Crystal record: BaCa2MgSn2O8 (P-3)

This crystal was built from BaCa2MgSi2O8 (P-3) by replacing Si by Sn.

Method
Structure relaxed by HSE06 in the program VASP. Relaxed separately: r2SCAN (VASP) and the machine-learned potential MACE-MPA-0.

Computing times, on virtual CPUs of a shared Intel Xeon server
Method | k-points | One run
HSE06 (VASP) | 3×3×3 | 11 min on 16 CPUs
r2SCAN (VASP) | 5×5×4 | 4.2 min on 2 CPUs
HSE06+BSE (VASP) | 5×5×3 | 18 min on 16 CPUs
MACE-MPA-0 | n/a | under 1 s on 1 CPU
One run is the wall time to compute the 14-atom cell from scratch, at fixed geometry with those k-points, plus any analysis of its bands, orbitals and charges, which differs between methods. Semilocal runs correct the energies, forces and stresses of HSE06 (VASP) for a coarse k-mesh, and a single run's time leaves them out. The time of a method with +BSE in its name includes its semilocal bands and screening, but not the run whose gap it borrows.

A machine-learned potential finds that this structure, once disturbed, distorts and gains at least 32 meV per atom. The HSE06 k-mesh is coarse, which can put its gap about 0.05 eV off.

Properties
Band gap (eV): HSE06 gives 4.36, r2SCAN gives 3.23
Formation energy (eV/atom): HSE06 gives −2.327, r2SCAN gives −2.506, MACE-MPA-0 gives −2.394
Volume per atom (Å³): HSE06 gives 14.63, r2SCAN gives 14.57, MACE-MPA-0 gives 15.08
Harmonic-mean electron mass (m_e): HSE06 gives 0.392, r2SCAN gives 0.406

In HSE06 the gap is nearly direct; the conduction edge is mainly O p, O s and Sn s. Excitons were added by the Bethe-Salpeter equation (HSE06+BSE, in VASP), on PBEsol bands moved rigidly to the gap of HSE06. The equation's k-mesh and limited bands can put its refractive index 5% off, or 10% near the absorption edge. HSE06's gap is often 1 to 3 eV too narrow in a wide-gap crystal, and about 1 eV in a thin film, which puts the excitons too low by as much, and an index up to 15% too high. In HSE06+BSE, the mean refractive index at 589 nm is 2.04.

Stability
At 0 K, PBEsol in the program VASP finds it unstable, with imaginary vibration at the zone centre (down to 109i cm⁻¹).

Structure
data_BaCa2MgSn2O8
_symmetry_space_group_name_H-M 'P-3'
_symmetry_Int_Tables_number 147
_cell_length_a 5.717
_cell_length_b 5.717
_cell_length_c 7.237
_cell_angle_alpha 90
_cell_angle_beta 90
_cell_angle_gamma 120
loop_
_atom_site_label
_atom_site_fract_x
_atom_site_fract_y
_atom_site_fract_z
O1 0.3333 0.6667 0.0509
O2 0.3276 0.2553 0.3303
Mg1 0 0 0.5
Sn1 0.6667 0.3333 0.2127
Ca1 0.3333 0.6667 0.3582
Ba1 0 0 0

Ca has 4 O at 2.22 to 2.34 Å.